Relaxed structures: WMoSe4

In strained WMoSe4, one Mo atom in 4 was replaced by V, Cr or Nb. All runs used one cell of 24 atoms, in which the atoms and the lattice normal to the strained plane relaxed.

V substituting for Mo in WMoSe4 (P-6m2), under -1.2% of biaxial strain in the (0001) plane, 1 in 4, spin-polarized, relaxed in PBE+D3(BJ) (VASP):
{"group": "P-6m2", "cell": {"a": 6.48, "c": 12.7}, "sites": [["Mo", "3j", 0.5009, 0.0018, 0], ["Se", "2g", 0, 0, 0.3661], ["Se", "2i", "2/3", "1/3", 0.1335], ["Se", "6n", 0.0003, 0.5001, 0.366], ["Se", "6n", 0.1635, 0.3271, 0.1301], ["V", "1a", 0, 0, 0], ["W", "1f", "2/3", "1/3", 0.5], ["W", "3k", 0.1667, 0.3333, 0.5]]}

Cr substituting for Mo in WMoSe4 (P-6m2), under -1.2% of biaxial strain in the (0001) plane, 1 in 4, relaxed in PBE+D3(BJ) (VASP) (doubtful):
{"group": "P-6m2", "cell": {"a": 6.48, "c": 12.782}, "sites": [["Cr", "1a", 0, 0, 0], ["Mo", "3j", 0.5011, 0.0021, 0], ["Se", "2g", 0, 0, 0.367], ["Se", "2i", "2/3", "1/3", 0.1329], ["Se", "6n", 0.0002, 0.5001, 0.3668], ["Se", "6n", 0.1617, 0.3234, 0.1283], ["W", "1f", "2/3", "1/3", 0.5], ["W", "3k", 0.1667, 0.3334, 0.5]]}

Nb substituting for Mo in WMoSe4 (P-6m2), under -1.2% of biaxial strain in the (0001) plane, 1 in 4, relaxed in PBE+D3(BJ) (VASP):
{"group": "P-6m2", "cell": {"a": 6.48, "c": 12.772}, "sites": [["Mo", "3j", 0.0012, 0.5006, 0], ["Nb", "1a", 0, 0, 0], ["Se", "2g", 0, 0, 0.3667], ["Se", "2i", "2/3", "1/3", 0.1316], ["Se", "6n", 0.1685, 0.3371, 0.134], ["Se", "6n", 0.5, 0, 0.3668], ["W", "1f", "2/3", "1/3", 0.5], ["W", "3k", 0.1667, 0.3333, 0.5]]}
